Monoclinic GeBiSbTe4 from first principles

The starting structure is that of GeSb2Te4 (R-3m), with 1/2 of the Sb replaced by Bi in one ordered arrangement.

Method
VASP relaxed the cell in PBE, with PBE PAW potentials (Ge_d, Sb, Te, Bi_d), a 500 eV cutoff, Gaussian smearing of 0.02 eV. A copy was also relaxed with the machine-learned potential PET-OMat-S.

Computing times, on virtual CPUs of a shared server
Method | k-points | One run
PBE (VASP) | 4×6×2 | 3.3 min on 8 CPUs
HSEsol (VASP) | 2×3×1 | 5.2 min on 2 CPUs
PET-OMat-S | n/a | under 1 s on 1 CPU
One run is the wall time to compute the 14-atom cell from scratch, at fixed geometry with those k-points, plus any analysis of its bands, orbitals and charges, which differs between methods.

Structure
Monoclinic, P2/m (No. 10), with a = 7.543 Å, b = 4.341 Å, c = 13.649 Å, β = 100.6°
Ge 1a (0, 0, 0), 1e (1/2, 1/2, 0)
Sb 2m (0.135, 0, 0.4083)
Te 2m (0.425, 0, 0.2865), 2m (0.709, 0, 0.1224), 2n (0.068, 1/2, 0.7219), 2n (0.209, 1/2, 0.1193)
Bi 2n (0.358, 1/2, 0.5817)

Ge has 6 Te at 2.96 to 3.00 Å.

Properties
Property | PBE | PET-OMat-S
Formation energy (eV/atom) | 0.005 | 0.004
Volume per atom (Å³) | 31.38 | 31.11
Bulk modulus (GPa) | n/a | 34

It has no band gap in PBE.

Stability
At 0 K, PET-OMat-S finds a vibration that is very soft or unstable.